Relaxed structures: Cd2SeTe

The amount of P in Cd2SeTe was varied, by putting it in place of one Te atom in cells of 28 and 16 atoms. In each cell the atoms and the lattice relaxed.

P substituting for Te in Cd2SeTe (R3m), 14.3% P, relaxed in r2SCAN (VASP):
{"group": "R3", "cell": {"a": 11.729, "c": 21.994}, "sites": [["Cd", "3a", 0, 0, 0.4937], ["Cd", "3a", 0, 0, 0.9915], ["Cd", "9b", 0.0459, 0.2372, 0.6715], ["Cd", "9b", 0.049, 0.2381, 0.1602], ["Cd", "9b", 0.1413, 0.7151, 0.006], ["Cd", "9b", 0.1626, 0.7081, 0.4978], ["P", "3a", 0, 0, 0.877], ["Se", "3a", 0, 0, 0.3738], ["Se", "9b", 0.0461, 0.2342, 0.0402], ["Se", "9b", 0.1431, 0.7131, 0.3766], ["Te", "9b", 0.0526, 0.2422, 0.5424], ["Te", "9b", 0.1404, 0.7162, 0.8767]]}

P substituting for Te in Cd2SeTe (R3m), 14.3% P, relaxed in PBEsol (VASP):
{"group": "R3", "cell": {"a": 11.622, "c": 21.804}, "sites": [["Cd", "3a", 0, 0, 0.0082], ["Cd", "3a", 0, 0, 0.5062], ["Cd", "9b", 0.0413, 0.829, 0.1691], ["Cd", "9b", 0.0486, 0.8082, 0.6608], ["Cd", "9b", 0.142, 0.4295, 0.9953], ["Cd", "9b", 0.1439, 0.4286, 0.5063], ["P", "3a", 0, 0, 0.1229], ["Se", "3a", 0, 0, 0.6262], ["Se", "9b", 0.0464, 0.8097, 0.2901], ["Se", "9b", 0.1452, 0.4326, 0.6264], ["Te", "9b", 0.0492, 0.8066, 0.7899], ["Te", "9b", 0.1439, 0.4243, 0.1242]]}

P substituting for Te in Cd2SeTe (R3m), 25% P, relaxed in r2SCAN (VASP):
{"group": "R3m", "cell": {"a": 8.783, "c": 21.976}, "sites": [["Cd", "3a", 0, 0, 0.4943], ["Cd", "3a", 0, 0, 0.9933], ["Cd", "9b", 0.033, 0.5165, 0.4965], ["Cd", "9b", 0.1691, 0.3382, 0.3384], ["P", "3a", 0, 0, 0.8777], ["Se", "3a", 0, 0, 0.3743], ["Se", "9b", 0.1688, 0.3376, 0.7093], ["Te", "9b", 0.0061, 0.5031, 0.876]]}

P substituting for Te in Cd2SeTe (R3m), 25% P, relaxed in PBEsol (VASP):
{"group": "R3m", "cell": {"a": 8.703, "c": 21.777}, "sites": [["Cd", "3a", 0, 0, 0.4945], ["Cd", "3a", 0, 0, 0.9935], ["Cd", "9b", 0.033, 0.5165, 0.4965], ["Cd", "9b", 0.1691, 0.3383, 0.3382], ["P", "3a", 0, 0, 0.8778], ["Se", "3a", 0, 0, 0.3744], ["Se", "9b", 0.1689, 0.3379, 0.7093], ["Te", "9b", 0.0068, 0.5034, 0.8759]]}
